Computed properties of HfNbTi2N2 (Pm)

HfNbTi2N2 was derived from HfZrTi2N2 (Pm; itself made from Ti2N by substitution) by replacing Zr by Nb.

How was it computed?
The DFT code relaxed the cell in r2SCAN, with the DFT code's soft PAW datasets, plane waves to 500 eV, Gaussian smearing of 0.1 eV. A copy was also relaxed with the hybrid HSE06.

Computing times, on virtual CPUs of a shared AMD EPYC server
Method | k-points | One run
r2SCAN | 7×11×7 | 93 s on 1 CPU
r2SCAN+SOC | 7×11×7 | 1.9 min on 2 CPUs
HSE06 | 6×9×6 | 66 s on 4 CPUs
PBEsol+DMFT (w2dynamics) | 12×8×6 | not given
One run is the wall time to compute the 6-atom cell from scratch, at fixed geometry with those k-points, plus any analysis of its bands, orbitals and charges, which differs between methods. DMFT's k-points and times are for primitive cells, which can have fewer atoms, and one run covers its bands and all the iterations of its loop.

The plasma energy is the unscreened one, from the bands' slopes on the Fermi surface, which was sampled on a fine grid of its own, and not on the k-mesh. It is not the plasmon's energy, which is shifted by transitions between bands. Among metals that have been measured, Drude fits to optical data mostly come within 10% of such values for simple and noble metals. They are up to about 40% lower for transition metals and their compounds, and lower still for strongly correlated ones. The mean over directions is a root mean square. Spin-orbit coupling can matter with Hf: in tests on metals with 5d elements, it lowered the plasma energy by 5% typically and 17% at most. The resistivity is only the part that phonons cause in a perfect, ordered crystal, by the Boltzmann equation with harmonic phonons and no thermal expansion. In tests, half of 74 compounds measured 1.1 to 2 times r2SCAN's value, or 1.2 to 2.1 times PBEsol's, in part from their defects. A quarter measured more, carbides often several times as much, and a few about a third less than was computed. Spin-orbit coupling is left out, and can matter with Hf: in tests with Ta, W, Re, Ir and Pt, leaving it out put the resistivity 4 to 36% low. The mean over directions is the inverse of the mean conductivity, and is near a polycrystal's value. HSE06 tends to make a metal's bands too wide and its moments too large, so a GGA is often nearer to measurement.

What does the calculation predict?
Property | r2SCAN | HSE06
Formation energy (eV/atom) | −1.307 | −1.262
Volume per atom (Å³) | 13.33 | 13.18
Resistivity from phonons at 300 K (mean over directions), in μΩ cm | 47.5 | n/a
Drude plasma energy (mean over directions), in eV | 3.22 | n/a

It has no band gap in r2SCAN, and the states at the Fermi level are mainly Ti d and Nb d. It has none in HSE06 either. Dynamical mean-field theory (PBEsol+DMFT in w2dynamics; U = 3.1 eV and J = 0.48 eV on Nb d; U = 4.6 eV and J = 0.57 eV on Ti d; a static U of 6 eV on N p) describes the paramagnet at 600 K. Such results depend on U and J, and some true Mott insulators stay metals. The paramagnet is a Fermi liquid. It has a mass enhancement of 1.1 and no large unscreened d moment.

What is known of its stability?
At 0 K, r2SCAN finds no imaginary vibration in a supercell of 96 atoms.

Where are the atoms?
The crystal is monoclinic, Pm (No. 6), with a = 4.956 Å, b = 3.082 Å, c = 5.237 Å, β = 91.0°. Its sites are N 1b (0.499, 1/2, 0.480), 1a (0.995, 0, 0.018); Ti 1b (0.768, 1/2, 0.176), 1a (0.268, 0, 0.328); Nb 1a (0.735, 0, 0.675); Hf 1b (0.236, 1/2, 0.823).